Cu2ZnSiTe2Se2 (P1)

Cu2ZnSiTe2Se2 was derived from Cu2ZnSiTe4 (I-42m) by rearranging the Cu and Zn atoms into a pattern of space group P1, then replacing 50% of the Te by Se in an ordered pattern.

How was it computed?
VASP relaxed the cell in HSE06, with PBE PAW potentials (Si, Cu, Zn, Se, Te_GW), a 500 eV cutoff, Gaussian smearing of 0.02 eV, 25% exact exchange screened at 0.2 1/Å, and energies, forces and stresses corrected to twice the k-points along each axis by r2SCAN's change. A copy was also relaxed with r2SCAN (VASP).

Computing times, on virtual CPUs of a shared Intel Xeon server
Method | k-points | One run
HSE06 (VASP) | 2×2×2 | 7.4 min on 16 CPUs
r2SCAN (VASP) | 4×4×3 | 4.4 min on 16 CPUs
rSCAN (VASP) | 4×4×3 | 6.1 min on 8 CPUs
rMS-RPBEl (VASP) | 4×4×3 | 9.2 min on 8 CPUs
sX-LDA (VASP) | 2×2×2 | 6.4 min on 12 CPUs
One run is the wall time to compute the 16-atom cell from scratch, at fixed geometry with those k-points, plus any analysis of its bands, orbitals and charges, which differs between methods. Semilocal runs correct the energies, forces and stresses of HSE06 (VASP) for a coarse k-mesh, and a single run's time leaves them out.

Spin-orbit coupling is left out of the properties listed below, though the crystal holds Te. The HSE06 k-mesh is coarse, which can put its gap about 0.1 eV off.

Where are the atoms?
The crystal is triclinic, P1 (No. 1), with a = 7.016 Å, b = 7.091 Å, c = 8.185 Å, α = 89.5°, β = 89.3°, γ = 70.9°. Its sites are Si (0.479, 0.510, 0.991), (0.001, 0.010, 0.487); Cu (0.994, 0.513, 0.767), (0.482, 0.010, 0.265), (0.020, 0.480, 0.236), (0.014, 0.986, 0.013); Zn (0.510, 0.991, 0.742), (0.503, 0.496, 0.503); Se (0.622, 0.617, 0.762), (0.119, 0.121, 0.259), (0.136, 0.622, 0.000), (0.645, 0.117, 0.495); Te (0.632, 0.628, 0.232), (0.117, 0.131, 0.744), (0.620, 0.134, 0.006), (0.103, 0.634, 0.498).

What does the calculation predict?
Property | HSE06 | r2SCAN
Band gap (eV) | 1.25 | 0.55
Formation energy (eV/atom) | −0.414 | −0.342
Volume per atom (Å³) | 24.04 | 23.78

In HSE06 the gap is direct in this ordered cell; the valence edge is mainly Cu d, Te p and Se p. PBEsol in the program VASP disagrees on the band gap, giving 0.22 eV.

What is known of its stability?
At 0 K, the machine-learned potential PET-OMAD-S finds no imaginary vibration in a supercell of 32 atoms. Its HSE06 energy of mixing from Cu2ZnSiTe4 and Cu2ZnSiSe4 in the P1 structure is +14 meV/atom.